Computed properties of HfTiZnGa (I-4m2)

HfTiZnGa was derived from ZrTiZnGa (I-4m2) by replacing Zr by Hf.

How was it computed?
Structure relaxed by r2SCAN in our DFT code. Relaxed separately: the hybrid HSE06 (our DFT code).

Computing times, on virtual CPUs of a shared AMD EPYC server
Method | k-points | One run
r2SCAN (our DFT code) | 12×12×12 | 98 s on 1 CPU
r2SCAN+SOC (our DFT code) | 12×12×12 | 2.6 min on 1 CPU
MS1 (VASP) | 12×12×12 | not given
HSE06 (our DFT code) | 10×10×10 | 50 s on 8 CPUs
HSE03+SOC (our DFT code) | 10×10×10 | 3.4 min on 16 CPUs
PBEsol+DMFT (w2dynamics) | 14×14×14 | not given
One run is the wall time to compute the 4-atom cell from scratch, at fixed geometry with those k-points, plus any analysis of its bands, orbitals and charges, which differs between methods. DMFT's k-points and times are for primitive cells, which can have fewer atoms, and one run covers its bands and all the iterations of its loop.

The plasma energy is the unscreened one, from the bands' slopes on the Fermi surface, which was sampled on a fine grid of its own, and not on the k-mesh. It is not the plasmon's energy, which is shifted by transitions between bands. Among metals that have been measured, Drude fits to optical data mostly come within 10% of such values for simple and noble metals. They are up to about 40% lower for transition metals and their compounds, and lower still for strongly correlated ones. The mean over directions is a root mean square, and can be far from the value in any one direction: here the values in the basal plane and along c differ by a factor of up to 1.6. Spin-orbit coupling can matter with Hf: in tests on metals with 5d elements, it lowered the plasma energy by 5% typically and 17% at most. The resistivity is only the part that phonons cause in a perfect, ordered crystal, by the Boltzmann equation with harmonic phonons and no thermal expansion. In tests, half of 74 compounds measured 1.1 to 2 times r2SCAN's value, or 1.2 to 2.1 times PBEsol's, in part from their defects. A quarter measured more, carbides often several times as much, and a few about a third less than was computed. Spin-orbit coupling is left out, and can matter with Hf: in tests with Ta, W, Re, Ir and Pt, leaving it out put the resistivity 4 to 36% low. The mean over directions is the inverse of the mean conductivity, and is near a polycrystal's value. HSE06 tends to make a metal's bands too wide and its moments too large, so a GGA is often nearer to measurement.

Where are the atoms?
The crystal is tetragonal (I-4m2). Its primitive cell in fractional coordinates:
a, b, c = 4.851, 4.851, 4.851 Å; α, β, γ = 129.43°, 129.43°, 74.32°
Ti 0.5 0.5 0
Zn 0.25 0.75 0.5
Ga 0.75 0.25 0.5
Hf 0 0 0

What does the calculation predict?
Property | Method and value
Formation energy (eV/atom) | r2SCAN gives −0.361, HSE06 gives −0.325
Volume per atom (Å³) | r2SCAN gives 16.60, HSE06 gives 16.88
Resistivity from phonons at 300 K (mean over directions), in μΩ cm | r2SCAN gives 33.2
Drude plasma energy (mean over directions), in eV | r2SCAN gives 3.77

It has no band gap in r2SCAN, and the states at the Fermi level are mainly Ti d and Hf d. It has none in HSE06 or HSE03+SOC either. Dynamical mean-field theory (PBEsol+DMFT in w2dynamics; U = 3.7 eV and J = 0.57 eV on Ti d) describes the paramagnet at 600 K. Such results depend on U and J. The paramagnet is a Fermi liquid. It has a mass enhancement of 1.2 and no large unscreened d moment.

What is known of its stability?
At 0 K, r2SCAN finds no imaginary vibration in a supercell of 256 atoms.